Relaxed structures: SnGe3Si2N8

One point defect at a time was put into SnGe3Si2N8: N vacancy (site 2 of 8); Ge vacancy (site 2 of 3). The perfect cell has 28 atoms. Its lattice was held, and the atoms relaxed.

A neutral N vacancy (site 2 of 8) in SnGe3Si2N8 (Pm), 28-atom cell, spin-polarized, relaxed in PBEsol (VASP):
27
Lattice="0 -6.154 0 8.0263 0 -0.0274 3.9894 3.077 7.0035" pbc="T T T"
N 2.76 -4.615 0.106
N 5.623 -3.064 0.089
N 5.623 -0.013 0.089
Ge 5.58 -1.538 1.146
Ge 5.556 -4.615 1.172
Ge 2.232 -1.538 1.678
Ge 2.397 -4.615 1.934
N 1.411 -3.075 2.243
N 3.999 -1.538 2.18
N 1.411 -0.002 2.243
N 7.094 -4.615 2.34
N 7.036 -1.538 2.361
Si 7.827 -3.081 2.874
Si 7.827 0.004 2.874
Ge 4.116 -1.538 4.021
Ge 4.038 1.538 3.958
N 4.984 -3.09 4.423
N 4.984 0.013 4.423
N 8.119 -3.075 4.594
N 8.119 -0.002 4.594
N 10.5 -1.538 4.881
N 10.484 1.538 4.948
Si 9.702 -3.075 5.335
Si 9.702 -0.002 5.335
Sn 6.504 -3.048 5.801
Sn 6.504 -0.029 5.801
N 6.093 1.538 6.898

A neutral Ge vacancy (site 2 of 3) in SnGe3Si2N8 (Pm), 28-atom cell, spin-polarized, relaxed in PBEsol (VASP):
27
Lattice="0 -6.154 0 8.0263 0 -0.0274 3.9894 3.077 7.0035" pbc="T T T"
N 2.618 -4.615 -0.002
N 5.603 -3.092 0.136
N 5.603 0.015 0.136
Ge 5.588 -4.615 1.219
Ge 5.556 -1.538 1.158
Ge 2.301 -1.538 1.64
Ge 2.417 -4.615 1.833
N 1.45 -3.072 2.179
N 1.45 -0.005 2.179
N 7.111 -4.615 2.345
N 4.034 -1.538 2.252
N 7.056 -1.538 2.329
N 4.183 -4.615 2.442
Si 7.877 -3.071 2.827
Si 7.877 -0.006 2.827
Ge 4.06 -1.538 4.094
N 4.787 -3.17 4.508
N 4.787 0.093 4.508
N 8.112 -3.017 4.554
N 8.112 -0.06 4.554
N 10.445 -1.538 4.919
N 10.267 1.538 4.873
Si 9.678 -3.077 5.366
Si 9.678 0 5.366
Sn 6.426 -3.052 5.705
Sn 6.426 -0.025 5.705
N 6.568 1.538 6.878
